Relaxed structures: Ba3SrTa2O9

Biaxial strain was applied to Ba3SrTa2O9 in the (10-10) plane. Positive strain is tensile. The atoms and the rest of the lattice relaxed, so that the only stress is the imposed one.

Ba3SrTa2O9 (P63/mmc), unstable to distortion according to a learned potential, relaxed in r2SCAN (VASP):
{"group": "P6_3/mmc", "cell": {"a": 6.027, "c": 15.924}, "sites": [["Ba", "2b", 0, 0, 0.25], ["Ba", "4f", "1/3", "2/3", 0.6247], ["O", "6h", 0.0352, 0.5176, 0.25], ["O", "12k", 0.1727, 0.3453, 0.1025], ["Sr", "2a", 0, 0, 0], ["Ta", "4f", "1/3", "2/3", 0.1566]]}

Ba3SrTa2O9 (P63/mmc), unstable to distortion according to a learned potential, relaxed in PBEsol (VASP):
{"group": "P6_3/mmc", "cell": {"a": 5.971, "c": 15.938}, "sites": [["Ba", "2b", 0, 0, 0.25], ["Ba", "4f", "1/3", "2/3", 0.6269], ["O", "6h", 0.0323, 0.5162, 0.25], ["O", "12k", 0.171, 0.342, 0.1034], ["Sr", "2a", 0, 0, 0], ["Ta", "4f", "1/3", "2/3", 0.1571]]}

Ba3SrTa2O9 (P63/mmc), -0.8% biaxial strain in the (10-10) plane, relaxed in r2SCAN (VASP):
{"group": "Cmcm", "cell": {"a": 5.982, "b": 10.508, "c": 15.768}, "sites": [["Ba", "4c", 0, 0.0018, 0.25], ["Ba", "8f", 0, 0.3347, 0.1227], ["O", "4c", 0, 0.4811, 0.75], ["O", "8f", 0, 0.1729, 0.6014], ["O", "8g", 0.2254, 0.2585, 0.75], ["O", "16h", 0.2417, 0.4127, 0.6017], ["Sr", "4a", 0, 0, 0], ["Ta", "8f", 0, 0.3325, 0.6562]]}

Ba3SrTa2O9 (P63/mmc), -0.8% biaxial strain in the (10-10) plane, relaxed in PBEsol (VASP):
{"group": "Cmcm", "cell": {"a": 5.923, "b": 10.408, "c": 15.811}, "sites": [["Ba", "4c", 0, 0.0022, 0.25], ["Ba", "8f", 0, 0.335, 0.1255], ["O", "4c", 0, 0.4825, 0.75], ["O", "8f", 0, 0.1711, 0.6026], ["O", "8g", 0.2276, 0.2578, 0.75], ["O", "16h", 0.2444, 0.4138, 0.6029], ["Sr", "4a", 0, 0, 0], ["Ta", "8f", 0, 0.3324, 0.6568]]}

Ba3SrTa2O9 (P63/mmc), -1.6% biaxial strain in the (10-10) plane, relaxed in r2SCAN (VASP):
{"group": "Cmcm", "cell": {"a": 5.933, "b": 10.579, "c": 15.641}, "sites": [["Ba", "4c", 0, 0.0045, 0.25], ["Ba", "8f", 0, 0.3362, 0.1212], ["O", "4c", 0, 0.4786, 0.75], ["O", "8f", 0, 0.1713, 0.6016], ["O", "8g", 0.2278, 0.2578, 0.75], ["O", "16h", 0.2426, 0.41, 0.6005], ["Sr", "4a", 0, 0, 0], ["Ta", "8f", 0, 0.3306, 0.6559]]}

Ba3SrTa2O9 (P63/mmc), -1.6% biaxial strain in the (10-10) plane, relaxed in PBEsol (VASP):
{"group": "Cmcm", "cell": {"a": 5.875, "b": 10.479, "c": 15.683}, "sites": [["Ba", "4c", 0, 0.0049, 0.25], ["Ba", "8f", 0, 0.3371, 0.1243], ["O", "4c", 0, 0.4808, 0.75], ["O", "8f", 0, 0.1707, 0.602], ["O", "8g", 0.2297, 0.2574, 0.75], ["O", "16h", 0.2452, 0.4125, 0.6022], ["Sr", "4a", 0, 0, 0], ["Ta", "8f", 0, 0.3311, 0.6564]]}

Ba3SrTa2O9 (P63/mmc), -2.4% biaxial strain in the (10-10) plane, relaxed in r2SCAN (VASP):
{"group": "Cmcm", "cell": {"a": 5.885, "b": 10.658, "c": 15.514}, "sites": [["Ba", "4c", 0, 0.0087, 0.25], ["Ba", "8f", 0, 0.3379, 0.1197], ["O", "4c", 0, 0.4745, 0.75], ["O", "8f", 0, 0.1669, 0.6036], ["O", "8g", 0.2312, 0.2565, 0.75], ["O", "16h", 0.2435, 0.4044, 0.5983], ["Sr", "4a", 0, 0, 0], ["Ta", "8f", 0, 0.3273, 0.6555]]}

Ba3SrTa2O9 (P63/mmc), -2.4% biaxial strain in the (10-10) plane, relaxed in PBEsol (VASP):
{"group": "Cmcm", "cell": {"a": 5.827, "b": 10.556, "c": 15.556}, "sites": [["Ba", "4c", 0, 0.0089, 0.25], ["Ba", "8f", 0, 0.3389, 0.1229], ["O", "4c", 0, 0.4768, 0.75], ["O", "8f", 0, 0.1667, 0.6037], ["O", "8g", 0.233, 0.2561, 0.75], ["O", "16h", 0.2462, 0.4073, 0.6003], ["Sr", "4a", 0, 0, 0], ["Ta", "8f", 0, 0.328, 0.6561]]}

Ba3SrTa2O9 (P63/mmc), -2.4% biaxial strain in the (10-10) plane, other dimensions held, relaxed in r2SCAN (VASP):
{"group": "Cmcm", "cell": {"a": 5.885, "b": 10.444, "c": 15.514}, "sites": [["Ba", "4c", 0, 0.0026, 0.25], ["Ba", "8f", 0, 0.3358, 0.1188], ["O", "4c", 0, 0.4811, 0.75], ["O", "8f", 0, 0.1717, 0.6002], ["O", "8g", 0.2288, 0.2571, 0.75], ["O", "16h", 0.2436, 0.412, 0.6004], ["Sr", "4a", 0, 0, 0], ["Ta", "8f", 0, 0.3315, 0.656]]}

Ba3SrTa2O9 (P63/mmc), -2.4% biaxial strain in the (10-10) plane, other dimensions held, relaxed in PBEsol (VASP):
{"group": "Cmcm", "cell": {"a": 5.827, "b": 10.342, "c": 15.556}, "sites": [["Ba", "4c", 0, 0.0025, 0.25], ["Ba", "8f", 0, 0.3361, 0.1219], ["O", "4c", 0, 0.4832, 0.75], ["O", "8f", 0, 0.1708, 0.6009], ["O", "8g", 0.2308, 0.2566, 0.75], ["O", "16h", 0.2464, 0.4141, 0.6021], ["Sr", "4a", 0, 0, 0], ["Ta", "8f", 0, 0.3319, 0.6565]]}
